Relaxed structures: LaHgSbS

Biaxial strain was applied to LaHgSbS in the (0001) plane. Positive strain is tensile. Indices refer to the conventional cell of the ordered crystal (R-3m). The atoms and the rest of the lattice relaxed, so that the only stress is the imposed one.

LaHgSbS (R-3m), -1.2% biaxial strain in the (0001) plane, relaxed in r2SCAN (VASP):
{"group": "R-3m", "cell": {"a": 4.695, "c": 36.113}, "sites": [["Hg", "6c", 0, 0, 0.3008], ["La", "6c", 0, 0, 0.1156], ["S", "6c", 0, 0, 0.1961], ["Sb", "6c", 0, 0, 0.3882]]}

LaHgSbS (R-3m), -1.2% biaxial strain in the (0001) plane, relaxed in PBEsol (VASP):
{"group": "R-3m", "cell": {"a": 4.645, "c": 35.288}, "sites": [["Hg", "6c", 0, 0, 0.3021], ["La", "6c", 0, 0, 0.1153], ["S", "6c", 0, 0, 0.1963], ["Sb", "6c", 0, 0, 0.389]]}

LaHgSbS (R-3m), -2.4% biaxial strain in the (0001) plane, relaxed in r2SCAN (VASP):
{"group": "R-3m", "cell": {"a": 4.638, "c": 36.432}, "sites": [["Hg", "6c", 0, 0, 0.3018], ["La", "6c", 0, 0, 0.1152], ["S", "6c", 0, 0, 0.1958], ["Sb", "6c", 0, 0, 0.3884]]}

LaHgSbS (R-3m), -2.4% biaxial strain in the (0001) plane, relaxed in PBEsol (VASP):
{"group": "R-3m", "cell": {"a": 4.588, "c": 35.616}, "sites": [["Hg", "6c", 0, 0, 0.3032], ["La", "6c", 0, 0, 0.115], ["S", "6c", 0, 0, 0.1958], ["Sb", "6c", 0, 0, 0.3892]]}

LaHgSbS (R-3m), -3.6% biaxial strain in the (0001) plane, relaxed in r2SCAN (VASP):
{"group": "R-3m", "cell": {"a": 4.581, "c": 36.79}, "sites": [["Hg", "6c", 0, 0, 0.303], ["La", "6c", 0, 0, 0.1148], ["S", "6c", 0, 0, 0.1954], ["Sb", "6c", 0, 0, 0.3885]]}

LaHgSbS (R-3m), -3.6% biaxial strain in the (0001) plane, relaxed in PBEsol (VASP):
{"group": "R-3m", "cell": {"a": 4.532, "c": 35.983}, "sites": [["Hg", "6c", 0, 0, 0.3044], ["La", "6c", 0, 0, 0.1147], ["S", "6c", 0, 0, 0.1953], ["Sb", "6c", 0, 0, 0.3894]]}

LaHgSbS (R-3m), -3.6% biaxial strain in the (0001) plane, other dimensions held, relaxed in r2SCAN (VASP):
{"group": "R-3m", "cell": {"a": 4.581, "c": 35.821}, "sites": [["Hg", "6c", 0, 0, 0.303], ["La", "6c", 0, 0, 0.1146], ["S", "6c", 0, 0, 0.1957], ["Sb", "6c", 0, 0, 0.3887]]}

LaHgSbS (R-3m), -3.6% biaxial strain in the (0001) plane, other dimensions held, relaxed in PBEsol (VASP):
{"group": "R-3m", "cell": {"a": 4.532, "c": 34.992}, "sites": [["Hg", "6c", 0, 0, 0.3039], ["La", "6c", 0, 0, 0.1144], ["S", "6c", 0, 0, 0.1957], ["Sb", "6c", 0, 0, 0.3897]]}
